Relaxed structures: MoNi2Al

In MoNi2Al, every Ni atom was replaced by Ir or Pt. Each began in the structure of MoNi2Al, and the atoms and the lattice relaxed within its symmetry.

MoNi2Al (P4/mmm), relaxed in AM05 (VASP):
{"group": "P4/mmm", "cell": {"a": 2.665, "c": 6.833}, "sites": [["Al", "1d", 0.5, 0.5, 0.5], ["Mo", "1c", 0.5, 0.5, 0], ["Ni", "2g", 0, 0, 0.2686]]}

MoNi2Al (P4/mmm), relaxed in LDA (SIESTA):
{"group": "P4/mmm", "cell": {"a": 2.651, "c": 6.72}, "sites": [["Al", "1d", 0.5, 0.5, 0.5], ["Mo", "1c", 0.5, 0.5, 0], ["Ni", "2g", 0, 0, 0.2719]]}

MoIr2Al (P4/mmm), relaxed in AM05 (VASP):
{"group": "P4/mmm", "cell": {"a": 2.821, "c": 6.984}, "sites": [["Al", "1d", 0.5, 0.5, 0.5], ["Ir", "2g", 0, 0, 0.2652], ["Mo", "1c", 0.5, 0.5, 0]]}

MoPt2Al (P4/mmm), relaxed in r2SCAN (our DFT code):
{"group": "P4/mmm", "cell": {"a": 2.772, "c": 7.661}, "sites": [["Al", "1d", 0.5, 0.5, 0.5], ["Mo", "1c", 0.5, 0.5, 0], ["Pt", "2g", 0, 0, 0.2654]]}

MoPt2Al (P4/mmm), relaxed in PBEsol (our DFT code):
{"group": "P4/mmm", "cell": {"a": 2.758, "c": 7.65}, "sites": [["Al", "1d", 0.5, 0.5, 0.5], ["Mo", "1c", 0.5, 0.5, 0], ["Pt", "2g", 0, 0, 0.2624]]}

MoPt2Al (P4/mmm), relaxed in AM05 (VASP):
{"group": "P4/mmm", "cell": {"a": 2.75, "c": 7.648}, "sites": [["Al", "1d", 0.5, 0.5, 0.5], ["Mo", "1c", 0.5, 0.5, 0], ["Pt", "2g", 0, 0, 0.2617]]}

MoPt2Al (P4/mmm), relaxed in SCAN+rVV10 (VASP):
{"group": "P4/mmm", "cell": {"a": 2.723, "c": 7.683}, "sites": [["Al", "1d", 0.5, 0.5, 0.5], ["Mo", "1c", 0.5, 0.5, 0], ["Pt", "2g", 0, 0, 0.264]]}

MoPt2Al (P4/mmm), relaxed in HSE06 (our DFT code):
{"group": "P4/mmm", "cell": {"a": 2.747, "c": 7.715}, "sites": [["Al", "1d", 0.5, 0.5, 0.5], ["Mo", "1c", 0.5, 0.5, 0], ["Pt", "2g", 0, 0, 0.2644]]}

MoPt2Al (P4/mmm), relaxed in LDA (SIESTA):
{"group": "P4/mmm", "cell": {"a": 2.751, "c": 7.561}, "sites": [["Al", "1d", 0.5, 0.5, 0.5], ["Mo", "1c", 0.5, 0.5, 0], ["Pt", "2g", 0, 0, 0.2637]]}

MoIr2Al (P4/mmm), held on the lattice of MoNi2Al, relaxed in r2SCAN (our DFT code):
{"group": "P4/mmm", "cell": {"a": 2.675, "c": 6.858}, "sites": [["Al", "1d", 0.5, 0.5, 0.5], ["Ir", "2g", 0, 0, 0.2698], ["Mo", "1c", 0.5, 0.5, 0]]}

MoIr2Al (P4/mmm), held on the lattice of MoNi2Al, relaxed in PBEsol (our DFT code):
{"group": "P4/mmm", "cell": {"a": 2.667, "c": 6.843}, "sites": [["Al", "1d", 0.5, 0.5, 0.5], ["Ir", "2g", 0, 0, 0.2683], ["Mo", "1c", 0.5, 0.5, 0]]}

MoIr2Al (P4/mmm), held on the lattice of MoNi2Al, relaxed in AM05 (VASP):
{"group": "P4/mmm", "cell": {"a": 2.665, "c": 6.832}, "sites": [["Al", "1d", 0.5, 0.5, 0.5], ["Ir", "2g", 0, 0, 0.2677], ["Mo", "1c", 0.5, 0.5, 0]]}

MoIr2Al (P4/mmm), held on the lattice of MoNi2Al, relaxed in SCAN+rVV10 (VASP):
{"group": "P4/mmm", "cell": {"a": 2.669, "c": 6.774}, "sites": [["Al", "1d", 0.5, 0.5, 0.5], ["Ir", "2g", 0, 0, 0.2697], ["Mo", "1c", 0.5, 0.5, 0]]}

MoIr2Al (P4/mmm), held on the lattice of MoNi2Al, relaxed in HSE06 (our DFT code):
{"group": "P4/mmm", "cell": {"a": 2.653, "c": 6.907}, "sites": [["Al", "1d", 0.5, 0.5, 0.5], ["Ir", "2g", 0, 0, 0.2696], ["Mo", "1c", 0.5, 0.5, 0]]}

MoIr2Al (P4/mmm), held on the lattice of MoNi2Al, relaxed in LDA (SIESTA):
{"group": "P4/mmm", "cell": {"a": 2.651, "c": 6.72}, "sites": [["Al", "1d", 0.5, 0.5, 0.5], ["Ir", "2g", 0, 0, 0.2703], ["Mo", "1c", 0.5, 0.5, 0]]}
